YNiB4 (I4/mmm)

The starting structure is Materials Project mp-1190178.

VASP relaxed the atoms and the lattice in PBE, with PBE PAW potentials (B, Ni_pv, Y_sv), a 520 eV cutoff, Gaussian smearing of 0.1 eV and 5×5×5 k-points along the computed cell's own vectors. The spins are collinear and spin–orbit coupling is left out, so no moment has an orbital part. An atom's moment is the part within a sphere round it, so the atoms' moments needn't add up to the cell's.

Computing times, on virtual CPUs of a shared Intel Xeon server
Method | k-points | Work | Runs | Total CPU time
PBE (VASP) | 5×5×5 | 1 cell of 24 atoms, relaxed | 4 | 1.9 h
A total includes any relaxation, mostly from another method's geometry, and further runs for band edges, spin states, other properties or references, whose cells and meshes can differ.

The PBE formation energy is against the pure elements, each relaxed by the same method, and has no fitted corrections. In a test on known compounds, such values lay typically 0.05 eV per atom from measured enthalpies, and over 0.18 in one case of ten. It doesn't show whether the crystal is stable against other compounds.

The crystal is tetragonal, I4/mmm (No. 139), with a = 7.530 Å, c = 8.517 Å. These and the sites are of the conventional cell, and the computed one has 24 atoms.

Element | Site | Position | Spin moment in PBE (μB)
B | 16l | 0.1116, 0.2756, 0 | 0.00
B | 16m | 0.2665, 0.2665, 0.1527 | 0.00
Ni | 8j | 0, 0.2285, 1/2 | 0.00
Y | 4e | 0, 0, 0.2032 | 0.00
Y | 4d | 0, 1/2, 1/4 | 0.00

Property | Method and value
Net spin moment of the 24-atom cell | PBE gives 0.00 μB
Formation energy | PBE gives −0.582 eV/atom
Volume | PBE gives 10.06 Å³ per atom

In PBE the state given has no atom with a moment of 0.1 μB or more, and no gap or one of under 0.1 eV. Its spins started with sizes of 1.5 μB on Ni. The crystal was first relaxed from a start with parallel spins, and two other patterns of signs were then tried at that geometry. Both ended with much the same moments as the first. An order that wasn't tried may lie lower. The relaxation kept the symmetry of the atoms and their starting spins. Any distortions of under 0.02 Å were then averaged out.